In3TaO7 (Cmcm)

In3TaO7 was derived from Y3BiO7 (Cmcm) by replacing Y by In, then replacing Bi by Ta.

Method
HSE06: hybrid DFT (VASP), gave the structure
G0W0@r2SCAN: many-body GW (VASP), at the HSE06 geometry
r2SCAN: meta-GGA DFT (VASP), relaxed for itself

Computing times, on virtual CPUs of a shared Intel Xeon server
Method | k-points | One run
HSE06 (VASP) | 2×2×2 | 16 min on 16 CPUs
r2SCAN (VASP) | 5×5×4 | 4.2 min on 8 CPUs
rMS-RPBEl (VASP) | 5×5×4 | 5.1 min on 6 CPUs
G0W0@r2SCAN (VASP) | 2×2×2 | 23 min on 16 CPUs
evGW0@r2SCAN (VASP) | 2×2×2 | 29 min on 16 CPUs
One run is the wall time to compute the 22-atom cell from scratch, at fixed geometry with those k-points, plus any analysis of its bands, orbitals and charges, which differs between methods. Semilocal runs correct the energies, forces and stresses of HSE06 (VASP) for a coarse k-mesh, and a single run's time leaves them out.

A machine-learned potential finds that this structure, once disturbed, distorts and gains at least 35 meV per atom. The G0W0@r2SCAN gap is rough, as its basis and k-mesh aren't fully converged. The HSE06 k-mesh is coarse, which can put its gap about 0.1 eV off.

Structure
data_In3TaO7
_symmetry_space_group_name_H-M 'Cmcm'
_symmetry_Int_Tables_number 63
_cell_length_a 7.237
_cell_length_b 10.259
_cell_length_c 7.278
_cell_angle_alpha 90
_cell_angle_beta 90
_cell_angle_gamma 90
loop_
_atom_site_label
_atom_site_fract_x
_atom_site_fract_y
_atom_site_fract_z
O1 0 0.1407 0.75
O2 0 0.5589 0.25
O3 0 0.1278 0.25
O4 0.2011 0.3717 0.0272
In1 0 0 0
In2 0.2599 0.2392 0.25
Ta1 0 0.5 0

Properties
Property | Method and value
Band gap (eV) | HSE06 gives 2.57, G0W0@r2SCAN gives 2.23, r2SCAN gives 1.60
Formation energy (eV/atom) | HSE06 gives −1.986, r2SCAN gives −2.182
Volume per atom (Å³) | HSE06 gives 12.28, r2SCAN gives 12.36
Harmonic-mean electron mass (m_e) | r2SCAN gives 0.256

In HSE06 the gap is indirect; the valence edge is mainly O p; the conduction edge is mainly In s and O s. The self-consistent evGW0@r2SCAN in the program VASP gives a band gap of 2.25 eV.

Stability
At 0 K, the machine-learned potential MACE-MPA-0 finds it unstable, with imaginary vibration at the zone centre (down to 120i cm⁻¹).